Relaxed structures: Rh4NiSi2

One point defect at a time was put into Rh4NiSi2: Si-on-Ni antisite; Rh vacancy (5-fold site). The perfect cell has 28 atoms. Its lattice was held, and the atoms relaxed.

Rh4NiSi2 (R-3m), relaxed in r2SCAN+rVV10:
{"group": "R-3m", "cell": {"a": 4.024, "c": 19.692}, "sites": [["Ni", "3a", 0, 0, 0], ["Rh", "6c", 0, 0, 0.1261], ["Rh", "6c", 0, 0, 0.3766], ["Si", "6c", 0, 0, 0.2482]]}

A neutral Si-on-Ni antisite in Rh4NiSi2 (R-3m), 28-atom cell, relaxed in r2SCAN:
{"group": "R-3m", "cell": {"a": 8.068, "c": 19.743}, "sites": [["Ni", "9e", 0, 0.5, 0], ["Rh", "6c", 0, 0, 0.1236], ["Rh", "6c", 0, 0, 0.3757], ["Rh", "18h", 0.0049, 0.5025, 0.8741], ["Rh", "18h", 0.0068, 0.5034, 0.6249], ["Si", "3a", 0, 0, 0], ["Si", "6c", 0, 0, 0.2484], ["Si", "18h", 0.007, 0.5035, 0.2463]]}

A neutral Si-on-Ni antisite in Rh4NiSi2 (R-3m), 28-atom cell, relaxed in PBEsol:
{"group": "R-3m", "cell": {"a": 8.045, "c": 19.672}, "sites": [["Ni", "9e", 0, 0.5, 0], ["Rh", "6c", 0, 0, 0.1238], ["Rh", "6c", 0, 0, 0.3759], ["Rh", "18h", 0.005, 0.5025, 0.8741], ["Rh", "18h", 0.0065, 0.5033, 0.6248], ["Si", "3a", 0, 0, 0], ["Si", "6c", 0, 0, 0.2486], ["Si", "18h", 0.0072, 0.5036, 0.2464]]}

A neutral Si-on-Ni antisite in Rh4NiSi2 (R-3m), 28-atom cell, relaxed in r2SCAN+rVV10:
{"group": "R-3m", "cell": {"a": 8.048, "c": 19.692}, "sites": [["Ni", "9e", 0, 0.5, 0], ["Rh", "6c", 0, 0, 0.1238], ["Rh", "6c", 0, 0, 0.3758], ["Rh", "18h", 0.0049, 0.5024, 0.8741], ["Rh", "18h", 0.0066, 0.5033, 0.6248], ["Si", "3a", 0, 0, 0], ["Si", "6c", 0, 0, 0.2485], ["Si", "18h", 0.0069, 0.5035, 0.2464]]}

A neutral Rh vacancy (5-fold site) in Rh4NiSi2 (R-3m), 28-atom cell, relaxed in r2SCAN:
{"group": "R3m", "cell": {"a": 8.068, "c": 19.743}, "sites": [["Ni", "3a", 0, 0, 0.1199], ["Ni", "9b", 0.1684, 0.3369, 0.3285], ["Rh", "3a", 0, 0, 0.3716], ["Rh", "3a", 0, 0, 0.6161], ["Rh", "3a", 0, 0, 0.8705], ["Rh", "9b", 0.0039, 0.502, 0.6199], ["Rh", "9b", 0.0079, 0.5039, 0.868], ["Rh", "9b", 0.1669, 0.3338, 0.455], ["Rh", "9b", 0.1721, 0.3442, 0.7062], ["Si", "3a", 0, 0, 0.2446], ["Si", "3a", 0, 0, 0.7465], ["Si", "9b", 0.1672, 0.3344, 0.0797], ["Si", "9b", 0.1684, 0.3368, 0.5775]]}

A neutral Rh vacancy (5-fold site) in Rh4NiSi2 (R-3m), 28-atom cell, relaxed in PBEsol:
{"group": "R3m", "cell": {"a": 8.045, "c": 19.672}, "sites": [["Ni", "3a", 0, 0, 0.1199], ["Ni", "9b", 0.1685, 0.3371, 0.3286], ["Rh", "3a", 0, 0, 0.3718], ["Rh", "3a", 0, 0, 0.6155], ["Rh", "3a", 0, 0, 0.8705], ["Rh", "9b", 0.0041, 0.502, 0.6199], ["Rh", "9b", 0.0073, 0.5037, 0.8681], ["Rh", "9b", 0.1668, 0.3336, 0.455], ["Rh", "9b", 0.1721, 0.3442, 0.7063], ["Si", "3a", 0, 0, 0.2445], ["Si", "3a", 0, 0, 0.7462], ["Si", "9b", 0.1671, 0.3342, 0.0797], ["Si", "9b", 0.1684, 0.3367, 0.5777]]}

A neutral Rh vacancy (5-fold site) in Rh4NiSi2 (R-3m), 28-atom cell, relaxed in r2SCAN+rVV10:
{"group": "R3m", "cell": {"a": 8.048, "c": 19.692}, "sites": [["Ni", "3a", 0, 0, 0.1199], ["Ni", "9b", 0.1684, 0.3368, 0.3285], ["Rh", "3a", 0, 0, 0.3717], ["Rh", "3a", 0, 0, 0.616], ["Rh", "3a", 0, 0, 0.8705], ["Rh", "9b", 0.0041, 0.502, 0.6199], ["Rh", "9b", 0.0078, 0.5039, 0.868], ["Rh", "9b", 0.1669, 0.3338, 0.455], ["Rh", "9b", 0.1721, 0.3443, 0.7063], ["Si", "3a", 0, 0, 0.2446], ["Si", "3a", 0, 0, 0.7464], ["Si", "9b", 0.1671, 0.3342, 0.0797], ["Si", "9b", 0.1683, 0.3367, 0.5776]]}
